Relaxed structures: In5As2Sb3

One point defect at a time was put into In5As2Sb3: As vacancy (site 1 of 2); In vacancy (site 5 of 5). The perfect cell has 30 atoms. Its lattice was held, and the atoms relaxed.

In5As2Sb3 (Cm), relaxed in r2SCAN (VASP):
{"group": "Cm", "cell": {"a": 7.822, "b": 4.516, "c": 18.603, "beta": 98.06}, "sites": [["As", "2a", 0.1475, 0, 0.4426], ["As", "2a", 0.2521, 0.5, 0.2563], ["In", "2a", 0.0014, 0, 0.0042], ["In", "2a", 0.0983, 0.5, 0.7949], ["In", "2a", 0.1953, 0, 0.5859], ["In", "2a", 0.3001, 0.5, 0.4003], ["In", "2a", 0.4047, 0, 0.2139], ["Sb", "2a", 0.0472, 0.5, 0.6418], ["Sb", "2a", 0.3531, 0, 0.0595], ["Sb", "2a", 0.4503, 0.5, 0.8507]]}

In5As2Sb3 (Cm), relaxed in PBEsol (VASP):
{"group": "Cm", "cell": {"a": 7.789, "b": 4.497, "c": 18.492, "beta": 98.07}, "sites": [["As", "2a", 0.2481, 0, 0.7443], ["As", "2a", 0.353, 0.5, 0.5584], ["In", "2a", 0.0949, 0.5, 0.7849], ["In", "2a", 0.1999, 0, 0.5996], ["In", "2a", 0.305, 0.5, 0.415], ["In", "2a", 0.4017, 0, 0.2053], ["In", "2a", 0.4985, 0.5, 0.9954], ["Sb", "2a", 0.0495, 0, 0.149], ["Sb", "2a", 0.1466, 0.5, 0.9398], ["Sb", "2a", 0.4528, 0, 0.3583]]}

A neutral As vacancy (site 1 of 2) in In5As2Sb3 (Cm), 30-atom cell, relaxed in r2SCAN (VASP):
29
Lattice="-6.7738 -3.9109 0 0 -7.8217 0 2.2579 1.3036 18.4194" pbc="T T T"
In -4.531 -7.814 0.062
In -2.259 -3.928 0.062
In 0.012 0.007 0.096
Sb -2.268 -1.309 1.109
Sb -4.507 -5.223 1.152
Sb -0.003 -5.203 1.152
In -4.503 -5.222 4.046
In 0 -5.2 4.046
In -2.263 -1.306 4.014
As -2.221 -6.542 4.87
As -4.542 -2.622 4.857
As -0.002 -2.563 4.87
In -2.215 -6.539 7.576
In -4.525 -2.612 7.555
In 0.004 -2.56 7.576
As -4.512 -7.815 8.258
As -2.25 -3.911 8.258
In -0.015 -0.009 9.829
In -4.518 -7.823 10.909
In -2.26 -3.912 10.909
Sb -0.001 -5.442 11.673
Sb -4.714 -5.102 11.673
Sb -2.068 -1.194 11.683
In 0.001 -5.295 14.528
In -4.585 -5.174 14.528
In -2.204 -1.272 14.539
Sb -2.308 -6.491 15.616
Sb -0.002 -2.664 15.616
Sb -4.478 -2.585 15.64

A neutral As vacancy (site 1 of 2) in In5As2Sb3 (Cm), 30-atom cell, relaxed in PBEsol (VASP):
29
Lattice="-6.7452 -3.8944 0 0 -7.7887 0 2.2484 1.2981 18.3084" pbc="T T T"
In -4.512 -7.783 0.061
In -6.729 -3.885 0.096
In -2.251 -3.91 0.061
Sb -2.256 -1.303 1.109
Sb -4.487 -5.203 1.156
Sb -0.004 -5.179 1.156
In -4.481 -5.195 4.042
In 0.006 -5.177 4.042
In -2.255 -1.302 4.009
As -2.211 -6.514 4.839
As -4.521 -2.61 4.841
As -0.001 -2.552 4.839
In -2.213 -6.513 7.532
In -4.535 -2.618 7.536
In -0.002 -2.554 7.532
As -4.499 -7.786 8.224
As -2.247 -3.897 8.224
In -0.003 -0.002 9.649
In -4.495 -7.786 10.868
In -2.245 -3.894 10.868
Sb 0.004 -5.464 11.588
Sb -4.73 -5.054 11.588
Sb -2.014 -1.163 11.592
In 0.002 -5.284 14.433
In -4.575 -5.146 14.433
In -2.185 -1.261 14.438
Sb -2.306 -6.46 15.517
Sb -0.002 -2.661 15.517
Sb -4.451 -2.57 15.543

A neutral In vacancy (site 5 of 5) in In5As2Sb3 (Cm), 30-atom cell, relaxed in r2SCAN (VASP):
29
Lattice="-6.7738 -3.9109 0 0 -7.8217 0 2.2579 1.3036 18.4194" pbc="T T T"
In -4.999 -8.1 0.168
In -0.012 -7.215 0.17
In -1.739 -4.224 0.17
Sb -4.521 -5.2 0.809
Sb -2.248 -1.316 0.809
Sb 0.007 -5.21 3.518
In -4.512 -5.212 3.637
In -2.254 -1.301 3.637
As -4.553 -10.402 4.584
As -2.211 -6.491 4.58
As 0.005 -2.653 4.584
In -4.543 -10.41 7.256
In -2.235 -6.505 7.254
In 0.003 -2.64 7.256
As -2.274 -3.902 8.043
As -0.001 -0.018 8.043
As -4.501 -7.813 8.061
In -4.516 -7.822 10.728
In -2.268 -3.911 10.703
In -0.005 -0.008 10.703
Sb -0.014 -5.222 11.748
Sb -4.521 -5.207 11.765
Sb -2.254 -1.312 11.765
In -2.278 -9.121 14.615
In -4.523 -5.234 14.615
In 0.014 -5.206 14.602
Sb -4.523 -10.426 15.692
Sb -2.264 -6.522 15.685
Sb -0.001 -2.615 15.692

A neutral In vacancy (site 5 of 5) in In5As2Sb3 (Cm), 30-atom cell, relaxed in PBEsol (VASP):
29
Lattice="-6.7452 -3.8944 0 0 -7.7887 0 2.2484 1.2981 18.3084" pbc="T T T"
In -4.99 -8.073 0.202
In -0.013 -7.166 0.203
In -1.716 -4.217 0.203
Sb -4.503 -5.175 0.782
Sb -2.236 -1.312 0.782
Sb 0.008 -5.188 3.44
In -4.492 -5.186 3.604
In -2.24 -1.297 3.604
As -4.531 -10.354 4.53
As -2.201 -6.463 4.523
As 0.009 -2.641 4.53
In -4.526 -10.364 7.208
In -2.222 -6.475 7.203
In 0.003 -2.632 7.208
As -4.478 -7.778 8
As -2.267 -3.884 7.979
As 0 -0.022 7.979
In -2.261 -3.894 10.632
In -0.006 -0.011 10.632
In -4.497 -7.789 10.661
Sb -4.503 -5.185 11.707
Sb -0.016 -5.202 11.683
Sb -2.245 -1.307 11.707
In -2.278 -9.08 14.545
In -4.505 -5.222 14.545
In 0.019 -5.182 14.527
Sb -4.507 -10.389 15.63
Sb -2.251 -6.492 15.623
Sb -0.009 -2.603 15.63
